Monoclinic Ba2Sr2Hg3Ga from first principles

Ba2Sr2Hg3Ga was modelled from Sr4Zn3Ga (Pmm2) by replacing Zn by Hg, then making a 2 + 2 superlattice of Sr and Ba (100) planes (on the ordered crystal's own axes).

Structure relaxed by r2SCAN in our DFT code. Relaxed separately: the hybrid HSE06 (our DFT code), PBEsol (our DFT code) and the machine-learned potential PET-OMat-S.

Computing times, on virtual CPUs of a shared AMD EPYC server
Method | k-points | One run
r2SCAN (our DFT code) | 7×4×3 | 3.6 min on 2 CPUs
r2SCAN (VASP) | 7×4×3 | not given
PBEsol (our DFT code) | 7×4×3 | 2.4 min on 2 CPUs
rMS-RPBEl (VASP) | 7×4×3 | not given
r2SCAN+D3(BJ)-ATM (our DFT code) | 7×4×3 | 1.9 min on 2 CPUs
HSE06 (our DFT code) | 7×4×3 | 2 min on 16 CPUs
PET-OMat-S | n/a | under 1 s on 1 CPU
One run is the wall time to compute the 16-atom cell from scratch, at fixed geometry with those k-points, plus any analysis of its bands, orbitals and charges, which differs between methods.

HSE06 tends to make a metal's bands too wide and its moments too large, so a GGA is often nearer to measurement. The density of states is a broadened average over interpolated bands, and can be 20% or more from the value at the Fermi level itself. The k-mesh alone can make changes of about 3% in the density of states, so its trend here is hardly resolved.

The crystal is monoclinic (Pm). Its primitive cell in POSCAR format:
Ba2Sr2Hg3Ga
1.0
0 5.2015 0
0.0599 0 8.5101
12.5316 0 0.0944
Hg Ga Ba Sr
6 2 4 4
Direct
0 0.9793 0.7211
0 0.5161 0.7191
0 0.2719 0.2131
0 0.7298 0.2154
0.5 0.979 0.5644
0.5 0.5152 0.5642
0.5 0.2981 0.069
0.5 0.7108 0.0675
0 0.0005 0.007
0 0.249 0.5052
0.5 0.9977 0.2699
0.5 0.2526 0.784
0 0.5073 0.9973
0 0.7464 0.4992
0.5 0.5024 0.2872
0.5 0.7437 0.7868

Method | Formation energy (eV/atom) | Volume per atom (Å³) | Bulk modulus (GPa) | Density of states within 0.4 eV of E_F (states/eV per atom)
r2SCAN | −0.506 | 34.67 | n/a | 0.82
HSE06 | −0.462 | 35.39 | n/a | 0.71
PBEsol | −0.486 | 32.89 | n/a | 0.81
PET-OMat-S | −0.445 | 35.73 | 22 | n/a

It has no band gap in r2SCAN. It has none in HSE06 either.

At 0 K, PET-OMat-S finds no imaginary vibration in a supercell of 64 atoms.